Magnetic moments of Rb2FeGe2O6 (C2221)

The starting structure is that of K2ZnGe2O6 (C2221), with Zn replaced by Fe, and K replaced by Rb.

VASP relaxed the atoms and the lattice in PBE+U, with PBE PAW potentials (O, Fe_pv, Ge_d, Rb_sv), a 520 eV cutoff, Gaussian smearing of 0.05 eV, U = 5.3 eV on Fe d and 4×4×2 k-points along the computed cell's own vectors. r2SCAN was run once at that geometry, with no U, from the same starting spins. The spins are collinear and spin–orbit coupling is left out, so no moment has an orbital part. An atom's moment is the part within a sphere round it, so the atoms' moments needn't add up to the cell's. In a test, such moments on V to Ni lay typically 0.2 to 0.4 μB from measured ordered moments. In a test, a search of spin orders like the one below ended with antiparallel spins for three in four known antiferromagnets, and with parallel ones for seven in eight ferromagnets.

Computing times, on virtual CPUs of a shared Intel Xeon server
Method | k-points | Work | Runs | Total CPU time
PBE+U (VASP) | 4×4×2 | 1 cell of 22 atoms, relaxed | 4 | 7.5 h
r2SCAN (VASP) | 4×4×2 | 1 cell of 22 atoms, fixed geometry | 1 | 1.7 h
A total includes any relaxation, mostly from another method's geometry, and further runs for band edges, spin states, other properties or references, whose cells and meshes can differ.

The PBE+U formation energy is against the pure elements, each relaxed by the same method but with no U on Fe. It includes the fitted corrections of Wang et al. (2021) that the Materials Project uses: −0.687 eV for each O and −2.256 eV for each Fe. In a test on known compounds, such values lay typically 0.05 eV per atom from measured enthalpies, and over 0.18 in one case of ten. It doesn't show whether the crystal is stable against other compounds.

Property | Method and value
Net spin moment of the 22-atom cell | PBE+U gives 8.00 μB, r2SCAN gives 8.00 μB
Formation energy | PBE+U gives −2.051 eV/atom
Volume | PBE+U gives 17.39 Å³ per atom

In PBE+U the state given has parallel spins, and a gap at the computed k-points. Its spins started with sizes of 5 μB on Fe. The crystal was first relaxed from a start with parallel spins, and one other pattern of signs was then tried at that geometry. The first state is the one given. The other had antiparallel spins that cancel, and lay within 1 meV per atom of Fe of it, above or below. So small a difference leaves the true order open. The relaxation kept the symmetry of the atoms and their starting spins. Any distortions of under 0.02 Å were then averaged out.

The crystal is orthorhombic, C2221 (No. 20), with a = 6.702 Å, b = 10.151 Å, c = 11.248 Å. These and the sites are of the conventional cell, and the computed one has 22 atoms.

Element | Site | Position | Spin moment in PBE+U (μB) | Spin moment in r2SCAN (μB)
O | 8c | 0.1898, 0.1856, 0.1655 | 0.02 | 0.05
O | 8c | 0.1340, 0.4216, 0.3772 | 0.03 | 0.06
O | 4a | 0.0041, 0, 0 | 0.00 | 0.00
O | 4b | 0, 0.0610, 3/4 | 0.00 | 0.00
Fe | 4b | 0, 0.3167, 1/4 | 3.71 | 3.59
Ge | 8c | 0.1491, 0.0185, 0.1373 | 0.01 | 0.01
Rb | 8c | 0.1054, 0.6760, 0.0770 | 0.00 | 0.00